Relaxed structures: TiPtSi2

One point defect at a time was put into TiPtSi2: Si vacancy (site 1 of 8); Pt-on-Ti antisite (site 2 of 4); Pt vacancy (next to 2 Pt, 6 Si and 2 Ti). The perfect cell has 32 atoms. Its lattice was held, and the atoms relaxed.

A neutral Si vacancy (site 1 of 8) in TiPtSi2 (Pm), 32-atom cell, relaxed in PBEsol:
31
Lattice="5.5916 -3.3747 0.0122 -5.5916 -3.3747 -0.0122 -0.0289 -3.3747 -12.8558" pbc="T T T"
Si -1.89 -6.749 -12.383
Pt -0.043 -8.313 -11.65
Pt -0.043 -5.186 -11.65
Pt 2.732 -5.09 -10.836
Pt -2.859 -5.034 -10.848
Si 0.988 -3.375 -10.165
Si 1.027 -6.749 -10.051
Si -0.972 -8.44 -9.31
Si -0.972 -5.059 -9.31
Pt -2.756 -6.749 -8.37
Pt 2.837 -6.749 -8.385
Ti 0.048 -6.749 -7.662
Ti 0.096 -3.375 -7.698
Si -3.625 -5.052 -6.864
Si 1.967 -5.072 -6.852
Si -1.891 -6.749 -5.988
Si -1.853 -3.375 -6.014
Pt -0.064 -5.082 -5.302
Pt -0.064 -1.667 -5.302
Ti 2.627 -5.077 -4.408
Ti -2.965 -5.048 -4.42
Si 0.775 -3.375 -3.683
Si 0.757 -6.749 -3.577
Si -0.955 -5.047 -2.879
Si -0.955 -1.703 -2.879
Ti 2.801 -3.375 -2.081
Ti -2.835 -3.375 -1.973
Ti 0.099 -3.375 -1.214
Ti -0.047 -6.749 -1.057
Si 1.918 -5.005 -0.263
Si 1.918 -1.744 -0.263

A neutral Pt-on-Ti antisite (site 2 of 4) in TiPtSi2 (Pm), 32-atom cell, relaxed in PBEsol:
32
Lattice="5.5916 -3.3747 0.0122 -5.5916 -3.3747 -0.0122 -0.0289 -3.3747 -12.8558" pbc="T T T"
Si 3.724 -6.749 -12.412
Si -1.79 -6.749 -12.316
Pt -0.035 -8.527 -11.668
Pt -0.035 -4.972 -11.668
Pt -2.828 -5.053 -10.857
Pt 2.763 -5.071 -10.845
Si 0.901 -6.749 -10.093
Si 0.946 -3.375 -10.037
Si -0.982 -8.444 -9.25
Si -0.982 -5.055 -9.25
Pt -2.772 -6.749 -8.402
Pt 2.797 -6.749 -8.409
Ti 0.063 -6.749 -7.653
Ti 0.068 -3.375 -7.644
Si -3.638 -5.067 -6.861
Si 1.953 -5.057 -6.848
Si -1.882 -6.749 -5.988
Si -1.909 -3.375 -6.031
Pt -0.078 -5.027 -5.307
Pt -0.078 -1.722 -5.307
Ti -2.956 -5.052 -4.416
Ti 2.636 -5.073 -4.404
Si 0.824 -6.749 -3.664
Si 0.773 -3.375 -3.632
Si -0.942 -5.035 -2.875
Si -0.942 -1.714 -2.875
Ti 2.836 -3.375 -1.993
Pt -2.794 -3.375 -1.866
Ti 0.054 -6.749 -1.261
Ti 0.086 -3.375 -1.201
Si 1.879 -5.031 -0.331
Si 1.879 -1.718 -0.331

A neutral Pt vacancy (next to 2 Pt, 6 Si and 2 Ti) in TiPtSi2 (Pm), 32-atom cell, relaxed in PBEsol:
31
Lattice="5.5916 -3.3747 0.0122 -5.5916 -3.3747 -0.0122 -0.0289 -3.3747 -12.8558" pbc="T T T"
Si -1.905 -6.749 -12.347
Si 3.788 -6.749 -12.33
Pt -0.054 -8.314 -11.618
Pt -0.054 -5.185 -11.618
Pt 2.745 -5.166 -10.758
Pt -2.847 -4.958 -10.771
Si 0.95 -3.375 -10.152
Si 0.977 -6.749 -9.911
Si -0.997 -8.477 -9.222
Si -0.997 -5.021 -9.222
Pt -2.78 -6.749 -8.434
Ti 0.003 -6.749 -7.578
Ti 0.198 -3.375 -7.614
Si 1.995 -5.271 -6.976
Si -3.596 -4.853 -6.988
Si -1.797 -3.375 -6.083
Si -1.999 -6.749 -6.049
Pt -0.061 -5.123 -5.298
Pt -0.061 -1.627 -5.298
Ti 2.622 -5.098 -4.468
Ti -2.969 -5.026 -4.48
Si 0.792 -3.375 -3.724
Si 0.799 -6.749 -3.617
Si -0.962 -5.074 -2.919
Si -0.962 -1.675 -2.919
Ti -2.769 -3.375 -1.955
Ti 2.811 -3.375 -1.986
Ti 0.073 -6.749 -1.195
Ti 0.053 -3.375 -1.234
Si 1.863 -5.028 -0.274
Si 1.863 -1.722 -0.274
